Relaxed structures: Sc2S3

In Sc2S3, one Sc atom in 16 (site 2 of 2) was replaced by Mg or Pb. All runs used one cell of 40 atoms, in which the atoms and the lattice relaxed.

Sc2S3 (Fddd), relaxed in PBEsol (VASP):
{"group": "Fddd", "origin": 2, "cell": {"a": 7.327, "b": 10.284, "c": 21.835}, "sites": [["S", "16e", 0.1185, 0.375, 0.875], ["S", "32h", 0.1185, 0.3721, 0.7063], ["Sc", "16g", 0.125, 0.125, 0.3729], ["Sc", "16g", 0.125, 0.125, 0.5414]]}

Mg substituting for Sc (site 2 of 2) in Sc2S3 (Fddd), 1 in 16, relaxed in PBEsol (VASP):
40
Lattice="-7.3078 0.0061 0 -0.0086 10.2929 0 -0.0043 5.1465 -10.906" pbc="T T T"
Mg -5.487 7.724 -10.882
S -1.796 10.3 -10.904
Sc -1.838 12.868 -10.851
S -1.879 15.435 -10.904
Sc -3.678 5.165 -9.098
S -3.607 7.68 -9.126
S -0.06 7.762 -9.126
Sc -7.297 10.284 -9.098
S -7.282 12.842 -9.116
S -3.701 12.899 -9.116
Sc -1.833 7.721 -7.32
Sc -5.492 12.871 -7.277
S -5.446 5.121 -7.226
S -1.881 5.171 -7.225
S -5.529 10.328 -7.226
S -1.786 10.272 -7.225
Sc -0.012 5.146 -5.502
S -3.616 7.723 -5.454
S -0.051 7.719 -5.454
Sc -3.655 10.296 -5.502
S -7.261 2.578 -5.449
S -3.705 2.577 -5.449
Sc -3.658 5.152 -5.404
Sc -0.008 10.29 -5.404
S -5.531 5.124 -3.679
S -1.789 5.181 -3.679
S -5.444 10.324 -3.679
S -1.878 10.261 -3.679
Sc -5.483 2.578 -3.587
Sc -1.833 7.721 -3.624
S -3.678 2.53 -1.793
S -7.288 2.625 -1.793
Sc -7.303 5.146 -1.811
S -3.608 7.749 -1.777
S -0.059 7.693 -1.777
Sc -3.672 10.302 -1.811
Sc -1.829 2.575 -0.049
S -5.532 5.185 -0.004
Sc -5.487 7.724 -0.042
S -5.443 10.263 -0.004

Pb substituting for Sc (site 2 of 2) in Sc2S3 (Fddd), 1 in 16, spin-polarized, relaxed in PBEsol (VASP):
40
Lattice="-7.4007 0.0525 0 -0.0735 10.3952 0 -0.0368 5.1976 -10.9471" pbc="T T T"
Pb -5.606 7.836 -10.922
Sc -1.942 13.007 -10.894
S -7.447 13.031 -9.163
S -3.838 13.036 -9.163
Sc -3.669 5.178 -9.106
S -3.577 7.715 -9.121
S -0.234 7.904 -9.121
Sc -0.142 10.441 -9.106
S -5.509 5.189 -7.255
S -5.702 10.482 -7.255
Sc -5.642 13.033 -7.314
S -1.927 5.251 -7.211
Sc -1.905 7.81 -7.207
S -1.884 10.368 -7.211
Sc -7.415 5.256 -5.525
Sc -3.796 10.416 -5.525
S -7.428 13.046 -5.485
S -3.857 13.021 -5.485
Sc -3.737 5.22 -5.417
S -3.713 7.813 -5.433
S -0.098 7.806 -5.433
Sc -0.073 10.399 -5.417
Sc -5.569 2.638 -3.679
S -5.636 5.187 -3.692
S -1.828 5.26 -3.717
S -1.983 10.359 -3.717
S -5.575 10.484 -3.692
Sc -1.905 7.81 -3.62
S -3.653 2.548 -1.892
S -0.084 2.676 -1.892
Sc -0.077 5.239 -1.847
S -3.689 7.84 -1.774
S -0.122 7.779 -1.774
Sc -3.734 10.38 -1.847
Sc -1.869 2.612 -0.063
S -1.859 5.218 -0.011
S -5.727 5.349 -0.002
Sc -5.606 7.836 -0.048
S -5.485 10.323 -0.002
S -1.951 10.401 -0.011
